Relaxed structures: Ag2Te

Hydrostatic pressure was applied to Ag2Te. The atoms and the lattice relaxed at each pressure.

Ag2Te (F-43m), unstable to distortion according to a learned potential, relaxed in PBE (GPAW):
{"group": "F-43m", "cell": {"a": 6.636}, "sites": [["Ag", "4b", 0, 0, 0.5], ["Ag", "4c", 0.25, 0.25, 0.25], ["Te", "4a", 0, 0, 0]]}

Ag2Te (F-43m), at 0.5 GPa, relaxed in PBE (GPAW):
{"group": "F-43m", "cell": {"a": 6.618}, "sites": [["Ag", "4b", 0, 0, 0.5], ["Ag", "4c", 0.25, 0.25, 0.25], ["Te", "4a", 0, 0, 0]]}

Ag2Te (F-43m), at 1 GPa, relaxed in PBE (GPAW):
{"group": "F-43m", "cell": {"a": 6.6}, "sites": [["Ag", "4b", 0, 0, 0.5], ["Ag", "4c", 0.25, 0.25, 0.25], ["Te", "4a", 0, 0, 0]]}

Ag2Te (F-43m), at 2 GPa, relaxed in PBE (GPAW):
{"group": "F-43m", "cell": {"a": 6.567}, "sites": [["Ag", "4b", 0, 0, 0.5], ["Ag", "4c", 0.25, 0.25, 0.25], ["Te", "4a", 0, 0, 0]]}
